Relaxed structures: CdSO4

In CdSO4, one O atom in 24 (2-fold site) was replaced by N or F. All runs used one cell of 36 atoms, in which the atoms and the lattice relaxed.

CdSO4 (Cmcm), relaxed in r2SCAN:
{"group": "Cmcm", "cell": {"a": 5.346, "b": 8.223, "c": 7.178}, "sites": [["Cd", "4a", 0, 0, 0], ["O", "8f", 0, 0.2643, 0.5783], ["O", "8g", 0.2274, 0.4672, 0.75], ["S", "4c", 0, 0.36, 0.75]]}

N substituting for O (2-fold site) in CdSO4 (Cmcm), 1 in 24, spin-polarized, relaxed in r2SCAN:
36
Lattice="-0.0002 -8.2179 0.0441 -2.6774 4.1466 -7.2272 5.3562 0.0378 -7.2056" pbc="T T T"
O 2.67 2.019 -13.848
O 1.446 0.35 -12.623
S 2.678 1.21 -12.631
O 2.701 1.982 -11.383
Cd 2.683 -4.059 -10.794
Cd 0.012 0.051 -10.818
O -0.003 2.208 -10.252
O 2.682 -1.898 -10.228
O 1.229 -4.352 -8.984
O 4.119 -4.359 -8.961
S 2.675 -1.114 -8.993
O 1.455 -0.236 -9.006
O 3.887 -0.234 -8.978
S 0.006 2.992 -9.017
O -1.203 3.877 -9.005
O 2.661 -1.908 -7.764
O 0.015 2.2 -7.787
Cd -2.664 -4.067 -7.182
Cd 2.635 -4.068 -7.166
Cd 0.029 0.033 -7.196
O 2.681 -6.237 -6.58
O 0.002 -2.137 -6.624
O 3.918 -7.899 -5.361
S 2.683 -7.045 -5.363
O -1.221 -3.781 -5.376
O 1.214 -3.782 -5.364
S -0.004 -2.903 -5.378
O -1.481 0.275 -5.448
O 1.491 0.267 -5.426
O -0.008 -2.097 -4.158
O 2.656 -6.273 -4.116
Cd -0.006 0.071 -3.601
N -0.009 -5.98 -3.142
S -0.004 -5.252 -1.759
O 1.232 -4.402 -1.766
O -0.001 -6.036 -0.52

N substituting for O (2-fold site) in CdSO4 (Cmcm), 1 in 24, spin-polarized, relaxed in PBEsol:
36
Lattice="-0.0006 -8.2623 0.055 -2.6725 4.1785 -7.2143 5.3464 0.0479 -7.1871" pbc="T T T"
O 2.663 2.075 -13.823
O 1.432 0.398 -12.59
S 2.675 1.258 -12.602
O 2.712 2.026 -11.341
Cd 2.677 -4.072 -10.758
Cd 0.01 0.062 -10.789
O 2.676 -1.921 -10.212
O 0.002 2.209 -10.239
S 2.67 -1.136 -8.968
O 1.444 -0.25 -8.983
O 3.887 -0.249 -8.951
S 0.008 2.991 -8.994
O -1.207 3.882 -8.983
O 1.236 -4.388 -8.949
O 4.103 -4.398 -8.932
O 0.017 2.196 -7.757
O 2.654 -1.93 -7.731
Cd -2.656 -4.078 -7.157
Cd 0.027 0.037 -7.183
Cd 2.627 -4.077 -7.14
O 2.682 -6.234 -6.562
O 0 -2.121 -6.618
S -0.005 -2.878 -5.358
O -1.475 0.299 -5.446
O 1.485 0.294 -5.425
O 3.921 -7.906 -5.333
S 2.677 -7.051 -5.342
O -1.227 -3.765 -5.349
O 1.218 -3.767 -5.34
O 2.635 -6.283 -4.081
O -0.006 -2.061 -4.136
Cd -0.006 0.095 -3.591
N -0.01 -6.027 -3.144
S -0.005 -5.313 -1.757
O 1.234 -4.446 -1.759
O 0 -6.094 -0.505

F substituting for O (2-fold site) in CdSO4 (Cmcm), 1 in 24, relaxed in r2SCAN:
36
Lattice="0.0018 -8.3674 -0.0359 -2.7083 4.1532 -7.202 5.4102 -0.0323 -7.2182" pbc="T T T"
O 2.76 1.865 -13.916
O 1.506 0.233 -12.68
S 2.742 1.098 -12.668
O 2.744 1.917 -11.45
Cd 2.6 -4.212 -10.902
Cd 0.128 0.014 -10.872
O -0.018 2.205 -10.292
O 2.71 -2.019 -10.244
O 1.214 -4.509 -9.071
O 4.181 -4.49 -9.035
S 2.713 -1.21 -9.027
O 1.483 -0.335 -9.023
O 3.93 -0.313 -9.046
S -0.015 2.977 -9.044
O -1.236 3.866 -9.033
O 2.732 -1.984 -7.781
O -0.013 2.164 -7.83
Cd 2.564 -4.16 -7.206
Cd 5.398 -0.121 -7.23
Cd 0.126 -0.01 -7.171
O 2.66 -6.365 -6.671
O 0.012 -2.24 -6.571
O 3.924 -8.03 -5.481
O -1.255 -3.977 -5.454
S 2.698 -7.154 -5.438
O 1.189 -3.991 -5.387
S -0.031 -3.106 -5.391
O -1.458 0.232 -5.432
O 1.486 0.312 -5.366
O 2.713 -6.364 -4.205
O -0.056 -2.39 -4.11
Cd -0.01 -0.226 -3.643
F 0.005 -6.094 -3.025
O 1.235 -4.453 -1.815
S 0.004 -5.224 -1.679
O 0.007 -6.18 -0.61

F substituting for O (2-fold site) in CdSO4 (Cmcm), 1 in 24, relaxed in PBEsol:
36
Lattice="0.0008 -8.4329 -0.0408 -2.7024 4.181 -7.1717 5.3994 -0.0363 -7.1904" pbc="T T T"
O 2.758 1.898 -13.867
O 1.5 0.254 -12.625
S 2.74 1.131 -12.61
O 2.739 1.952 -11.385
Cd 2.59 -4.252 -10.868
Cd 0.132 0.005 -10.83
O -0.017 2.186 -10.265
O 2.7 -2.068 -10.219
O 1.222 -4.581 -9.045
O 4.163 -4.546 -9.002
S 2.706 -1.259 -8.993
O 1.47 -0.373 -8.985
O 3.931 -0.354 -9.013
S -0.013 2.962 -9.011
O -1.241 3.86 -9.004
O -0.013 2.152 -7.786
O 2.726 -2.034 -7.739
Cd 2.559 -4.201 -7.184
Cd 5.388 -0.125 -7.205
Cd 0.128 -0.012 -7.141
O 2.651 -6.395 -6.662
O 0.004 -2.232 -6.562
O 3.921 -8.07 -5.466
S 2.69 -7.184 -5.42
O -1.261 -3.987 -5.439
O 1.196 -3.994 -5.376
S -0.032 -3.104 -5.377
O -1.44 0.264 -5.4
O 1.471 0.341 -5.34
O 2.707 -6.392 -4.18
O -0.057 -2.392 -4.085
Cd -0.01 -0.24 -3.631
F 0.007 -6.152 -3.032
O 1.242 -4.507 -1.802
S 0.003 -5.287 -1.674
O 0.001 -6.254 -0.604
